Relaxed structures: BaFe2P2O8

Films of BaFe2P2O8 with (100) faces were cut to different thicknesses. Each has the bulk's composition, and bare surfaces. Indices refer to the conventional cell of the ordered crystal (P-1). The in-plane lattice was held at the bulk's, and all atoms relaxed.

BaFe2P2O8 (P-1), spin-polarized, relaxed in PBE (VASP):
{"group": "P-1", "cell": {"a": 4.834, "b": 4.843, "c": 8.461, "alpha": 89.4, "beta": 74.07, "gamma": 61.45}, "sites": [["Ba", "1h", 0.5, 0.5, 0.5], ["Fe", "2i", 0.1435, 0.6494, 0.006], ["O", "2i", 0.0868, 0.0555, 0.1529], ["O", "2i", 0.2158, 0.1452, 0.4127], ["O", "2i", 0.3206, 0.25, 0.8283], ["O", "2i", 0.4079, 0.3487, 0.1518], ["P", "2i", 0.3463, 0.0757, 0.2227]]}

The (100) surface of BaFe2P2O8 (P-1), 4.0 Å film, spin-polarized, relaxed in PBE (VASP):
13
Lattice="8.4611 0 0 -0.0519 4.8435 0 0 0 16.34" pbc="T T F"
O 1.388 4.651 6.518
Fe 0.321 1.288 7.082
O 3.801 3.904 7.058
O 7.359 2.62 7.43
P 2.35 3.968 7.538
O 1.894 2.469 7.794
Ba 4.868 1.274 8.17
O 7.843 0.079 8.546
P 7.334 3.424 8.802
O 2.325 4.772 8.91
Fe 0.954 1.261 9.258
O 5.883 3.488 9.282
O 8.296 2.741 9.822

The (100) surface of BaFe2P2O8 (P-1), 8.1 Å film, spin-polarized, relaxed in PBE (VASP):
26
Lattice="8.4611 0 0 -0.0519 4.8435 0 0 0 20.3814" pbc="T T F"
O 1.381 4.655 6.589
Fe 0.362 1.359 7.152
O 3.814 3.996 7.162
O 7.39 2.767 7.445
P 2.345 3.943 7.568
O 1.962 2.417 7.738
Ba 4.758 1.449 8.316
O 7.803 0.268 8.505
P 7.351 3.617 8.747
O 2.212 4.611 9.012
O 5.937 3.662 9.341
Fe 0.993 1.315 9.442
O 8.325 2.991 9.821
O 2.686 2.106 10.56
Fe 1.557 3.782 10.939
O 5.074 1.435 11.04
O 0.337 0.486 11.369
P 3.66 1.48 11.634
O 3.208 4.829 11.876
Ba 6.253 3.648 12.066
O 0.587 2.68 12.643
P 0.205 1.154 12.813
O 3.621 2.33 12.936
O 7.197 1.101 13.219
Fe 2.188 3.738 13.23
O 1.169 0.442 13.792

The (100) surface of BaFe2P2O8 (P-1), 12.1 Å film, spin-polarized, relaxed in PBE (VASP):
39
Lattice="8.4611 0 0 -0.0519 4.8435 0 0 0 24.4228" pbc="T T F"
O 1.351 4.703 6.561
O 3.817 4.06 7.064
Fe 0.363 1.393 7.179
O 7.393 2.788 7.457
P 2.357 3.975 7.489
O 1.982 2.457 7.665
Ba 4.76 1.449 8.334
O 7.77 0.301 8.514
P 7.34 3.645 8.756
O 2.258 4.64 8.945
O 5.935 3.648 9.368
Fe 1.039 1.305 9.567
O 8.356 3.042 9.803
O 2.748 2.105 10.542
Fe 1.518 3.876 10.745
O 5.066 1.317 11.125
O 0.276 0.606 11.444
P 3.62 1.39 11.635
O 3.03 4.781 11.87
Ba 6.143 3.823 12.211
O 0.795 2.864 12.553
P 0.257 1.412 12.787
O 3.6 2.195 12.979
O 7.272 1.485 13.297
Fe 2.307 3.769 13.678
O 1.128 0.697 13.88
O 3.93 4.603 14.62
Fe 2.838 1.497 14.856
O 6.351 3.998 15.054
O 1.567 3.005 15.477
P 4.946 4 15.667
O 4.568 2.501 15.909
Ba 7.578 1.353 16.089
O 1.895 0.345 16.757
P 1.468 3.67 16.934
O 4.945 0.014 16.965
Fe 3.514 1.408 17.244
O 0.008 3.585 17.358
O 2.474 2.942 17.861
